Relaxed structures: CaMgSb2

Films of CaMgSb2 with (100) faces were cut to different thicknesses. Each has the bulk's composition, and bare surfaces. Indices refer to the conventional cell of the ordered crystal (Pmmn). On the tetragonal axes of the simpler crystal in which Mg and Ca aren't told apart, (100) is of the type {100}. The in-plane lattice was held at the bulk's, and all atoms relaxed.

The (100) surface of CaMgSb2 (Pmmn), 4.4 Å film, relaxed in r2SCAN:
8
Lattice="4.408 0 0 0 11.4489 0 0 0 15.1813" pbc="T T F"
Sb 3.306 4.589 5.857
Ca 1.102 2.523 6.608
Mg 1.102 6.084 6.578
Sb 1.102 10.897 6.762
Sb 3.306 0.552 8.42
Mg 3.306 5.364 8.604
Ca 3.306 8.926 8.574
Sb 1.102 6.86 9.324

The (100) surface of CaMgSb2 (Pmmn), 4.4 Å film, relaxed in PBEsol:
8
Lattice="4.3712 0 0 0 11.1542 0 0 0 15.1813" pbc="T T F"
Sb 3.278 4.543 5.782
Ca 1.093 2.503 6.575
Mg 1.093 6.038 6.606
Sb 1.093 10.59 6.774
Sb 3.278 0.564 8.408
Mg 3.278 5.116 8.575
Ca 3.278 8.651 8.607
Sb 1.093 6.611 9.399

The (100) surface of CaMgSb2 (Pmmn), 6.5 Å film, relaxed in r2SCAN:
12
Lattice="4.408 0 0 0 11.4489 0 0 0 17.3625" pbc="T T F"
Sb 3.306 3.962 6.318
Mg 1.102 5.516 6.45
Sb 1.102 11.394 6.511
Ca 3.306 9.025 6.835
Sb 3.306 0.209 8.681
Ca 1.102 2.622 8.681
Mg 3.306 5.542 8.681
Sb 1.102 7.53 8.681
Ca 3.306 9.025 10.527
Mg 1.102 5.516 10.913
Sb 1.102 11.394 10.852
Sb 3.306 3.962 11.045

The (100) surface of CaMgSb2 (Pmmn), 6.5 Å film, relaxed in PBEsol:
12
Lattice="4.3712 0 0 0 11.1542 0 0 0 17.3625" pbc="T T F"
Sb 3.278 3.761 6.321
Mg 1.093 5.375 6.43
Sb 1.093 0.028 6.506
Ca 3.278 8.798 6.82
Sb 3.278 0.189 8.681
Ca 1.093 2.579 8.681
Mg 3.278 5.374 8.681
Sb 1.093 7.375 8.681
Ca 3.278 8.798 10.542
Sb 1.093 0.028 10.856
Mg 1.093 5.375 10.932
Sb 3.278 3.761 11.042

The (100) surface of CaMgSb2 (Pmmn), 8.7 Å film, relaxed in r2SCAN:
16
Lattice="4.408 0 0 0 11.4489 0 0 0 19.5438" pbc="T T F"
Sb 3.306 3.879 6.382
Mg 1.102 5.456 6.43
Sb 1.102 11.395 6.57
Ca 3.306 8.916 6.944
Sb 3.306 0.056 8.541
Ca 1.102 2.515 8.488
Mg 3.306 5.622 8.584
Sb 1.102 7.479 8.611
Sb 3.306 3.97 10.933
Mg 1.102 5.827 10.96
Sb 1.102 11.393 11.003
Ca 3.306 8.934 11.055
Ca 1.102 2.532 12.6
Sb 3.306 0.054 12.974
Mg 3.306 5.992 13.114
Sb 1.102 7.569 13.162

The (100) surface of CaMgSb2 (Pmmn), 8.7 Å film, relaxed in PBEsol:
16
Lattice="4.3712 0 0 0 11.1542 0 0 0 19.5438" pbc="T T F"
Sb 3.278 3.697 6.424
Mg 1.093 5.327 6.439
Sb 1.093 0.011 6.627
Ca 3.278 8.697 6.888
Sb 3.278 0.064 8.586
Ca 1.093 2.503 8.598
Mg 3.278 5.482 8.595
Sb 1.093 7.368 8.621
Sb 3.278 3.786 10.923
Mg 1.093 5.672 10.949
Ca 3.278 8.651 10.945
Sb 1.093 11.09 10.957
Ca 1.093 2.458 12.656
Sb 3.278 11.144 12.917
Mg 3.278 5.828 13.104
Sb 1.093 7.457 13.12

The (100) surface of CaMgSb2 (Pmmn), 10.9 Å film, relaxed in r2SCAN:
20
Lattice="4.408 0 0 0 11.4489 0 0 0 21.7251" pbc="T T F"
Sb 3.306 3.991 6.282
Mg 1.102 5.548 6.407
Sb 1.102 11.329 6.583
Ca 3.306 8.985 6.92
Ca 1.102 2.576 8.448
Sb 3.306 0.141 8.648
Mg 3.306 5.609 8.584
Sb 1.102 7.522 8.668
Sb 1.102 0.12 10.863
Sb 3.306 3.863 10.863
Mg 1.102 5.638 10.863
Ca 3.306 9.021 10.863
Sb 3.306 0.141 13.077
Mg 3.306 5.609 13.141
Sb 1.102 7.522 13.057
Ca 1.102 2.576 13.277
Ca 3.306 8.985 14.805
Sb 1.102 11.329 15.143
Mg 1.102 5.548 15.318
Sb 3.306 3.991 15.443

The (100) surface of CaMgSb2 (Pmmn), 10.9 Å film, relaxed in PBEsol:
20
Lattice="4.3712 0 0 0 11.1542 0 0 0 21.7251" pbc="T T F"
Sb 3.278 3.825 6.306
Mg 1.093 5.43 6.429
Sb 1.093 11.058 6.623
Ca 3.278 8.734 6.892
Ca 1.093 2.546 8.504
Mg 3.278 5.458 8.607
Sb 3.278 0.146 8.678
Sb 1.093 7.401 8.703
Sb 1.093 0.12 10.863
Sb 3.278 3.663 10.863
Mg 1.093 5.478 10.863
Ca 3.278 8.755 10.863
Sb 3.278 0.146 13.047
Sb 1.093 7.401 13.022
Mg 3.278 5.458 13.118
Ca 1.093 2.546 13.221
Ca 3.278 8.734 14.833
Sb 1.093 11.058 15.102
Mg 1.093 5.43 15.296
Sb 3.278 3.825 15.419
